Relaxed structures: WMoSe2Te2

In a sheet of WMoSe2Te2, every Mo atom was replaced by V or Ta. Each began in the structure of WMoSe2Te2, and the atoms and the in-plane lattice relaxed within its symmetry.

A sheet of WMoSe2Te2, relaxed in PBEsol (GPAW):
6
Lattice="3.3297 0 0 0 6.0816 0 0 0 16.9596" pbc="T T F"
Se 0 4.344 6.505
Se 1.665 1.356 7.073
W 1.665 3.728 8.268
Mo 0 5.979 8.462
Te 0 2.224 9.931
Te 1.665 5.313 10.442

A sheet of WVSe2Te2, relaxed in PBEsol (GPAW):
6
Lattice="3.2364 0 0 0 6.0966 0 0 0 16.9053" pbc="T T F"
Se 0 4.392 6.478
Se 1.618 1.347 7.104
W 1.618 3.73 8.257
V 0 5.994 8.38
Te 0 2.202 9.932
Te 1.618 5.334 10.392

A sheet of WTaSe2Te2, relaxed in PBEsol (GPAW):
6
Lattice="3.2915 0 0 0 6.2281 0 0 0 16.9895" pbc="T T F"
Se 0 4.39 6.498
Se 1.646 1.436 7.052
W 1.646 3.806 8.32
Ta 0 6.143 8.401
Te 0 2.311 10.011
Te 1.646 5.409 10.51

A sheet of WVSe2Te2, held on the lattice of WMoSe2Te2, relaxed in PBEsol (GPAW):
6
Lattice="3.3247 0 0 0 6.0919 0 0 0 16.9596" pbc="T T F"
Se 0 4.355 6.52
Se 1.662 1.341 7.177
W 1.662 3.728 8.274
V 0 5.986 8.399
Te 0 2.208 9.926
Te 1.662 5.364 10.383
